Crystal record: Cr2MoRuN4 (P3m1)

This crystal was modelled from W2MoRuN4 (P3m1; itself made from MoN by substitution) by replacing W by Cr.

PBEsol: plane-wave DFT, gave the structure
PET-OMat-S: machine-learned potential, relaxed for itself

Computing times, on virtual CPUs of a shared Intel Xeon (Granite Rapids) server
Method | k-points | One run
PBEsol | 15×15×3 | 93 s on 1 CPU
r2SCAN | 15×15×3 | 3.2 min on 1 CPU
PET-OMat-S | n/a | under 1 s on 1 CPU
One run is the wall time to compute the 8-atom cell from scratch, at fixed geometry with those k-points, plus any analysis of its bands, orbitals and charges, which differs between methods.

A machine-learned potential finds that this structure, once disturbed, distorts and gains at least 67 meV per atom. The properties listed below are for a state with no moment on Cr. The density of states is a broadened average over interpolated bands, and can be 20% or more from the value at the Fermi level itself.

data_Cr2MoRuN4
_symmetry_space_group_name_H-M 'P3m1'
_symmetry_Int_Tables_number 156
_cell_length_a 2.742
_cell_length_b 2.742
_cell_length_c 10.849
_cell_angle_alpha 90
_cell_angle_beta 90
_cell_angle_gamma 120
loop_
_atom_site_label
_atom_site_fract_x
_atom_site_fract_y
_atom_site_fract_z
N1 0.3333 0.6667 0.4047
N2 0.6667 0.3333 0.6294
N3 0.6667 0.3333 0.8532
N4 0.3333 0.6667 0.1164
Mo1 0 0 0.9932
Ru1 0 0 0.2587
Cr1 0 0 0.7406
Cr2 0 0 0.5038

Method | Formation energy (eV/atom) | Volume per atom (Å³) | Density of states at E_F (states/eV per atom)
PBEsol | −0.295 | 8.83 | 0.61
PET-OMat-S | −0.180 | 9.11 | n/a

It has no band gap in PBEsol, and the states at the Fermi level are mainly Cr d and Ru d.

At 0 K, PET-OMat-S finds it unstable, with imaginary vibration at the zone centre (down to 165i cm⁻¹).